Relaxed structures: GeTiO4

Films of GeTiO4 with (100) faces were cut to different thicknesses. Each has the bulk's composition, and bare surfaces. Indices refer to the conventional cell of the ordered crystal (Cmmm). The in-plane lattice was held at the bulk's, and all atoms relaxed.

The (100) surface of GeTiO4 (Cmmm), 6.5 Å film, relaxed in PBE (VASP):
12
Lattice="2.9201 0 0 0 6.5048 0 0 0 18.8081" pbc="T T F"
O 0 3.252 6.427
Ti 1.46 3.252 7.516
O 1.46 1.194 7.658
O 1.46 5.311 7.658
Ge 0 0 8.043
O 0 3.252 8.981
O 0 0 9.827
Ge 0 3.252 10.765
O 1.46 2.058 11.15
O 1.46 4.447 11.15
Ti 1.46 0 11.292
O 0 0 12.381

The (100) surface of GeTiO4 (Cmmm), 9.7 Å film, relaxed in PBE (VASP):
18
Lattice="2.9201 0 0 0 6.5048 0 0 0 22.0469" pbc="T T F"
O 0 3.252 6.585
O 1.46 1.183 7.603
O 1.46 5.322 7.603
Ti 1.46 3.252 7.689
Ge 0 0 7.897
O 0 3.252 9.125
O 0 0 9.724
Ti 1.46 0 11.023
O 1.46 1.961 11.023
Ge 0 3.252 11.023
O 1.46 4.543 11.023
O 0 0 12.322
O 0 3.252 12.921
Ge 0 0 14.15
O 1.46 1.183 14.444
Ti 1.46 3.252 14.358
O 1.46 5.322 14.444
O 0 3.252 15.462

The (100) surface of GeTiO4 (Cmmm), 13.0 Å film, relaxed in PBE (VASP):
24
Lattice="2.9201 0 0 0 6.5048 0 0 0 25.2857" pbc="T T F"
O 0 3.252 6.429
Ti 1.46 3.252 7.527
O 1.46 1.187 7.587
O 1.46 5.318 7.587
Ge 0 0 7.929
O 0 3.252 8.973
O 0 0 9.736
Ge 0 3.252 10.807
O 1.46 2.012 10.987
O 1.46 4.493 10.987
Ti 1.46 0 11.117
O 0 0 12.31
O 0 3.252 12.976
Ti 1.46 3.252 14.169
O 1.46 1.24 14.298
O 1.46 5.265 14.298
Ge 0 0 14.479
O 0 3.252 15.549
O 0 0 16.313
Ge 0 3.252 17.357
O 1.46 2.065 17.698
O 1.46 4.44 17.698
Ti 1.46 0 17.759
O 0 0 18.856
